Crystal record: Be2Hg4TeSe5 (Cm)

This crystal was built from BeHg2Te3 (Cmc21) by replacing 83.3% of the Te by Se in an ordered pattern.

We optimised the atoms and lattice with plane-wave HSE06 in our DFT code, keeping the symmetry. For comparison we relaxed it with r2SCAN (our DFT code) and the machine-learned potential MACE-MPA-0+D3(BJ).

Computing times, on virtual CPUs of a shared Intel Xeon server
Method | k-points | One run
HSE06 (our DFT code) | 3×3×3 | 3.4 min on 2 CPUs
r2SCAN (our DFT code) | 4×4×3 | 3.6 min on 2 CPUs
MACE-MPA-0+D3(BJ) | n/a | under 1 s on 1 CPU
One run is the wall time to compute the 12-atom cell from scratch, at fixed geometry with those k-points, plus any analysis of its bands, orbitals and charges, which differs between methods. Semilocal runs correct the energies, forces and stresses of HSE06 (our DFT code) for a coarse k-mesh, and a single run's time leaves them out.

Spin-orbit coupling is left out of the properties listed below, though the crystal holds Hg and Te. The HSE06 k-mesh is coarse, which can put its gap about 0.05 eV off.

Property | HSE06 | r2SCAN | MACE-MPA-0+D3(BJ)
Band gap (eV) | 1.01 | 0.54 | n/a
Formation energy (eV/atom) | −0.458 | −0.415 | −0.328
Volume per atom (Å³) | 25.41 | 25.54 | 25.27
Bulk modulus (GPa) | n/a | n/a | 57
Harmonic-mean electron mass (m_e) | n/a | 0.076 | n/a

In HSE06 the gap is direct. Local-orbital LDA in the program GPAW disagrees on the band gap, giving 0.07 eV. PBEsol in our DFT code disagrees on the band gap, giving 0.20 eV.

At 0 K, HSE06 finds no imaginary vibration at the zone centre. Its HSE06 energy of mixing from BeHg2Te3 and BeHg2Se3 in the Cmc21 structure is +11 meV/atom.

The crystal is monoclinic (Cm). Its primitive cell in POSCAR format:
Be2Hg4TeSe5
1.0
6.1795 -3.6146 0.0193
6.1795 3.6146 -0.0193
0 -0.0366 6.8268
Be Se Te Hg
2 5 1 4
Direct
0.6712 0.3288 0.5011
0.3428 0.6572 0.9687
0.6295 0.3705 0.8327
0.9609 0.3347 0.3945
0.0357 0.6647 0.892
0.6653 0.0391 0.3945
0.3353 0.9643 0.892
0.3751 0.6249 0.3314
0.9856 0.3296 0.0038
0.0018 0.6736 0.5031
0.6704 0.0144 0.0038
0.3264 0.9982 0.5031